Relaxed structures: MgZnO2

Hydrostatic pressure was applied to MgZnO2. The atoms and the lattice relaxed at each pressure.

MgZnO2 (R3m), at 2 GPa, relaxed in PBEsol (VASP):
{"group": "R3m", "cell": {"a": 3.219, "c": 15.628}, "sites": [["Mg", "3a", 0, 0, 0.9985], ["O", "3a", 0, 0, 0.1244], ["O", "3a", 0, 0, 0.6263], ["Zn", "3a", 0, 0, 0.5008]]}

MgZnO2 (R3m), at 4 GPa, relaxed in PBEsol (VASP):
{"group": "R3m", "cell": {"a": 3.205, "c": 15.552}, "sites": [["Mg", "3a", 0, 0, 0.9985], ["O", "3a", 0, 0, 0.1243], ["O", "3a", 0, 0, 0.6264], ["Zn", "3a", 0, 0, 0.5007]]}

MgZnO2 (R3m), at 8 GPa, relaxed in PBEsol (VASP):
{"group": "R3m", "cell": {"a": 3.179, "c": 15.409}, "sites": [["Mg", "3a", 0, 0, 0.9985], ["O", "3a", 0, 0, 0.1243], ["O", "3a", 0, 0, 0.6266], ["Zn", "3a", 0, 0, 0.5007]]}
